Relaxed structures: Ca3Pd2Au

Films of Ca3Pd2Au with (110) faces were cut to different thicknesses. Each has the bulk's composition, and bare surfaces. The in-plane lattice was held at the bulk's, and all atoms relaxed.

The (110) surface of Ca3Pd2Au (P4/mmm), 4.9 Å film, relaxed in r2SCAN:
12
Lattice="10.6567 0 0 0 4.9966 0 0 0 15.471" pbc="T T F"
Ca 3.488 2.498 6.348
Ca 7.169 2.498 6.348
Ca 0 2.498 6.352
Au 5.328 0 6.813
Pd 1.771 0 6.915
Pd 8.885 0 6.915
Pd 1.771 2.498 8.556
Pd 8.885 2.498 8.556
Au 5.328 2.498 8.658
Ca 0 0 9.119
Ca 3.488 0 9.123
Ca 7.169 0 9.123

The (110) surface of Ca3Pd2Au (P4/mmm), 4.9 Å film, relaxed in PBEsol:
12
Lattice="10.5575 0 0 0 4.942 0 0 0 15.471" pbc="T T F"
Ca 3.457 2.471 6.339
Ca 7.101 2.471 6.339
Ca 0 2.471 6.352
Au 5.279 0 6.848
Pd 1.759 0 6.938
Pd 8.799 0 6.938
Pd 1.759 2.471 8.533
Pd 8.799 2.471 8.533
Au 5.279 2.471 8.623
Ca 0 0 9.119
Ca 3.457 0 9.132
Ca 7.101 0 9.132

The (110) surface of Ca3Pd2Au (P4/mmm), 7.4 Å film, relaxed in r2SCAN:
18
Lattice="10.6567 0 0 0 4.9966 0 0 0 17.942" pbc="T T F"
Ca 0 2.498 6.45
Ca 3.492 2.498 6.415
Ca 7.165 2.498 6.415
Au 5.328 0 6.604
Pd 1.758 0 6.701
Pd 8.898 0 6.701
Ca 0 0 8.971
Ca 3.487 0 8.971
Ca 7.17 0 8.971
Pd 1.771 2.498 8.971
Au 5.328 2.498 8.971
Pd 8.885 2.498 8.971
Pd 1.758 0 11.241
Pd 8.898 0 11.241
Au 5.328 0 11.338
Ca 0 2.498 11.492
Ca 3.492 2.498 11.527
Ca 7.165 2.498 11.527

The (110) surface of Ca3Pd2Au (P4/mmm), 7.4 Å film, relaxed in PBEsol:
18
Lattice="10.5575 0 0 0 4.942 0 0 0 17.942" pbc="T T F"
Ca 3.458 2.471 6.436
Ca 7.1 2.471 6.436
Ca 0 2.471 6.47
Au 5.279 0 6.642
Pd 1.742 0 6.725
Pd 8.816 0 6.725
Ca 0 0 8.971
Ca 3.452 0 8.971
Ca 7.105 0 8.971
Pd 1.754 2.471 8.971
Au 5.279 2.471 8.971
Pd 8.803 2.471 8.971
Pd 1.742 0 11.217
Pd 8.816 0 11.217
Au 5.279 0 11.3
Ca 0 2.471 11.472
Ca 3.458 2.471 11.506
Ca 7.1 2.471 11.506

The (110) surface of Ca3Pd2Au (P4/mmm), 9.9 Å film, relaxed in r2SCAN:
24
Lattice="10.6567 0 0 0 4.9966 0 0 0 20.413" pbc="T T F"
Ca 0 2.498 6.343
Ca 3.485 2.498 6.38
Ca 7.172 2.498 6.38
Au 5.328 0 6.7
Pd 1.74 0 6.759
Pd 8.916 0 6.759
Pd 1.731 2.498 8.733
Pd 8.926 2.498 8.733
Au 5.328 2.498 8.847
Ca 0 0 9.042
Ca 3.457 0 9.031
Ca 7.2 0 9.031
Ca 0 2.498 11.371
Ca 3.457 2.498 11.382
Ca 7.2 2.498 11.382
Au 5.328 0 11.566
Pd 1.731 0 11.68
Pd 8.926 0 11.68
Pd 1.74 2.498 13.654
Au 5.328 2.498 13.713
Pd 8.916 2.498 13.654
Ca 3.485 0 14.033
Ca 7.172 0 14.033
Ca 0 0 14.07

The (110) surface of Ca3Pd2Au (P4/mmm), 9.9 Å film, relaxed in PBEsol:
24
Lattice="10.5575 0 0 0 4.942 0 0 0 20.413" pbc="T T F"
Ca 0 2.471 6.361
Ca 3.453 2.471 6.397
Ca 7.104 2.471 6.397
Pd 1.724 0 6.805
Au 5.279 0 6.762
Pd 8.834 0 6.805
Pd 1.714 2.471 8.719
Pd 8.843 2.471 8.719
Au 5.279 2.471 8.827
Ca 0 0 9.065
Ca 3.422 0 9.055
Ca 7.135 0 9.055
Ca 0 2.471 11.348
Ca 3.422 2.471 11.358
Ca 7.135 2.471 11.358
Au 5.279 0 11.586
Pd 1.714 0 11.694
Pd 8.843 0 11.694
Pd 1.724 2.471 13.608
Pd 8.834 2.471 13.608
Au 5.279 2.471 13.651
Ca 3.453 0 14.016
Ca 7.104 0 14.016
Ca 0 0 14.052
